HfSiN2O (P21)

This crystal was built from GeSiN2O (P21; itself made from Si2N2O by substitution) by replacing Ge by Hf.

The geometry is from PBE (VASP, 520 eV cutoff) under symmetry constraints. Single-point runs followed with G0W0@PBE (VASP). Values from the machine-learned potential MACE-MPA-0 and r2SCAN (our DFT code) follow a separate relaxation.

Computing times, on virtual CPUs of a shared Intel Xeon (Granite Rapids) server
Method | k-points | One run
PBE (VASP) | 5×5×5 | not given
r2SCAN (our DFT code) | 5×5×5 | 64 s on 1 CPU
r2SCAN0 (our DFT code) | 3×3×3 | 8.5 min on 1 CPU
G0W0@PBE (VASP) | 2×2×2 | not given
MACE-MPA-0 | n/a | under 1 s on 1 CPU
One run is the wall time to compute the 10-atom cell from scratch, at fixed geometry with those k-points, plus any analysis of its bands, orbitals and charges, which differs between methods.

The G0W0@PBE k-mesh misses a band edge, which was reached by a step of 0.09 eV along the PBE bands.

Property | Method and value
Band gap (eV) | PBE gives 3.63, G0W0@PBE gives 4.91, r2SCAN gives 4.17
Formation energy (eV/atom) | PBE gives −1.828, MACE-MPA-0 gives −1.870, r2SCAN gives −1.991
Volume per atom (Å³) | PBE gives 15.85, MACE-MPA-0 gives 15.60, r2SCAN gives 15.49
Mean static permittivity | PBE gives 7.4
Bulk modulus (GPa) | PBE gives 94, MACE-MPA-0 gives 54, r2SCAN gives 86
Harmonic-mean hole mass (m_e) | PBE gives 2.85, r2SCAN gives 3.06

In PBE the gap is indirect; the valence edge is mainly N p; the conduction edge is mainly Hf d.

At 0 K, PBE finds no imaginary vibration at the zone centre.

data_HfSiN2O
_symmetry_space_group_name_H-M 'P21'
_symmetry_Int_Tables_number 4
_cell_length_a 5.886
_cell_length_b 5.12
_cell_length_c 5.961
_cell_angle_alpha 90
_cell_angle_beta 118.12
_cell_angle_gamma 90
loop_
_atom_site_label
_atom_site_fract_x
_atom_site_fract_y
_atom_site_fract_z
N1 0.6342 0.8993 0.0782
N2 0.8862 0.3599 0.3255
O1 0.2283 0.7793 0.1676
Si1 0.6557 0.2329 0.0343
Hf1 0.0105 0.2358 0.6924

Hf has 3 N at 2.04 to 2.06 and 1 O at 1.96 Å; Si has 3 N at 1.73 to 1.75 and 1 O at 1.66 Å.